Computed properties of Ba2MgTe2I2 (I4/mmm)

Ba2MgTe2I2 was derived from Ba2MgS2I2 (I4/mmm) by replacing S by Te.

We optimised the atoms and lattice with plane-wave r2SCAN in our DFT code, keeping the symmetry. We then ran the hybrid HSE06 (our DFT code) and the hybrid DD-RSH-CAM+SOC (our DFT code) on the result. For comparison we relaxed it with PBEsol (our DFT code).

Computing times, on virtual CPUs of a shared AMD EPYC server
Method | k-points | One run
r2SCAN (our DFT code) | 5×5×5 | 48 s on 1 CPU
PBEsol (our DFT code) | 5×5×5 | 26 s on 1 CPU
TASK (VASP) | 5×5×5 | not given
LAK (VASP) | 5×5×5 | not given
HSE06 (our DFT code) | 3×3×3 | 45 s on 1 CPU
DD-RSH-CAM+SOC (our DFT code) | 3×3×3 | 2.4 min on 4 CPUs
One run is the wall time to compute the 7-atom cell from scratch, at fixed geometry with those k-points, plus any analysis of its bands, orbitals and charges, which differs between methods. One run of DD-RSH-CAM+SOC (our DFT code) leaves out the run for its permittivity.

A machine-learned potential finds that this structure, once disturbed, distorts and gains at least 20 meV per atom. The formation energy's elemental references include the I2 molecule. DD-RSH-CAM is a range-separated dielectric-dependent hybrid on PBE, with full exact exchange at short range and a share 1/ε∞ at long range. Its range is here the published mean, and isn't fitted. By the cell's electronic permittivity in r2SCAN, 1/ε∞ is 20.7%.

Property | Method and value
Band gap (eV) | r2SCAN gives 1.52, HSE06 gives 1.67, PBEsol gives 1.11, DD-RSH-CAM+SOC gives 2.14
Formation energy (eV/atom) | r2SCAN gives −1.773, PBEsol gives −1.544
Volume per atom (Å³) | r2SCAN gives 40.35, PBEsol gives 38.51
Bulk modulus (GPa) | PBEsol gives 28
Harmonic-mean electron mass (m_e) | r2SCAN gives 0.370, PBEsol gives 0.362
Harmonic-mean hole mass (m_e) | r2SCAN gives 0.58, PBEsol gives 0.61

In r2SCAN the gap is indirect; the valence edge is mainly Te p. r2SCAN+D4 in our DFT code has no result, as its dispersion term jumps near this geometry.

At 0 K, r2SCAN finds it unstable, with imaginary vibration at the zone centre (down to 42i cm⁻¹).

The crystal is tetragonal (I4/mmm). Its primitive cell in extended XYZ format, in Å:
7
Lattice="0 -5.624 0 -5.624 0 0 2.812 -2.812 -8.9294" pbc="T T T"
Mg 0 0 0
Te 0 -2.812 0
Te -2.812 0 0
I -2.812 -2.812 -5.664
I 0 -5.624 -3.265
Ba -2.812 -2.812 -2.16
Ba 0 -5.624 -6.77

Mg has 2 I at 3.27 and 4 Te at 2.81 Å.